Relaxed structures: WMoN2

In WMoN2, one Mo atom in 8 was replaced by Cr, Nb or Sn. All runs used one cell of 32 atoms, in which the atoms and the lattice relaxed.

WMoN2 (Pmm2), relaxed in PBEsol (VASP):
{"group": "Pmm2", "cell": {"a": 2.846, "b": 2.851, "c": 4.941}, "sites": [["Mo", "1b", 0, 0.5, 0.005], ["N", "1a", 0, 0, 0.6627], ["N", "1c", 0.5, 0, 0.1704], ["W", "1d", 0.5, 0.5, 0.4952]]}

Cr substituting for Mo in WMoN2 (Pmm2), 1 in 8, spin-polarized, relaxed in PBEsol (VASP):
{"group": "Fmm2", "cell": {"a": 11.352, "b": 11.361, "c": 9.864}, "sites": [["Cr", "4a", 0, 0, 0.1379], ["Mo", "4a", 0, 0, 0.6277], ["Mo", "8b", 0.25, 0.25, 0.1281], ["Mo", "8c", 0, 0.25, 0.6273], ["Mo", "8d", 0.2462, 0, 0.1262], ["N", "8d", 0.1248, 0, 0.4555], ["N", "8d", 0.1267, 0, 0.9566], ["N", "16e", 0.1242, 0.1238, 0.2089], ["N", "16e", 0.1245, 0.2497, 0.9565], ["N", "16e", 0.1252, 0.1249, 0.7099], ["W", "8c", 0, 0.1248, 0.8744], ["W", "8c", 0, 0.125, 0.3712], ["W", "16e", 0.2499, 0.1249, 0.372]]}

Nb substituting for Mo in WMoN2 (Pmm2), 1 in 8, relaxed in PBEsol (VASP):
{"group": "Fmm2", "cell": {"a": 11.404, "b": 11.404, "c": 9.902}, "sites": [["Mo", "4a", 0, 0, 0.6233], ["Mo", "8b", 0.25, 0.25, 0.124], ["Mo", "8c", 0, 0.2492, 0.6226], ["Mo", "8d", 0.2485, 0, 0.6219], ["N", "8c", 0, 0.1244, 0.2946], ["N", "8c", 0, 0.1255, 0.7936], ["N", "16e", 0.1248, 0.1263, 0.5402], ["N", "16e", 0.1253, 0.1235, 0.0389], ["N", "16e", 0.2496, 0.1259, 0.2935], ["Nb", "4a", 0, 0, 0.1243], ["W", "8d", 0.125, 0, 0.3788], ["W", "8d", 0.1258, 0, 0.8751], ["W", "16e", 0.1256, 0.2497, 0.8768]]}

Sn substituting for Mo in WMoN2 (Pmm2), 1 in 8, relaxed in PBEsol (VASP):
{"group": "Fmm2", "cell": {"a": 11.453, "b": 11.574, "c": 9.916}, "sites": [["Mo", "4a", 0, 0, 0.6165], ["Mo", "8b", 0.25, 0.25, 0.1217], ["Mo", "8c", 0, 0.2462, 0.6243], ["Mo", "8d", 0.2403, 0, 0.628], ["N", "8c", 0, 0.1221, 0.7937], ["N", "8c", 0, 0.1415, 0.2983], ["N", "16e", 0.1254, 0.1271, 0.5389], ["N", "16e", 0.1277, 0.1355, 0.0364], ["N", "16e", 0.2499, 0.1258, 0.7936], ["Sn", "4a", 0, 0, 0.129], ["W", "8d", 0.1266, 0, 0.8736], ["W", "8d", 0.131, 0, 0.3821], ["W", "16e", 0.1262, 0.2487, 0.8755]]}
